Relaxed structures: AgBiS2

Films of AgBiS2 with (11-20) faces were cut to different thicknesses. Each has the bulk's composition, and bare surfaces. Indices refer to the conventional cell of the ordered crystal (R-3m). On the cubic axes of the simpler crystal in which Ag and Bi aren't told apart, (11-20) is of the type {110}. The in-plane lattice was held at the bulk's, and all atoms relaxed.

The (11-20) surface of AgBiS2 (R-3m), 6.0 Å film, relaxed in PBEsol (VASP):
12
Lattice="6.5772 -0.0002 0 -2.4196 6.4723 0 0 0 16.9893" pbc="T T F"
Bi 3.289 0 6.486
S 0.835 1.587 6.64
S 3.323 4.885 6.64
Ag -1.21 3.236 6.798
Ag 0 0 8.495
S 4.255 1.471 8.495
Bi 2.079 3.236 8.495
S -0.098 5.001 8.495
Ag -1.21 3.236 10.192
S 0.835 1.587 10.349
S 3.323 4.885 10.349
Bi 3.289 0 10.503
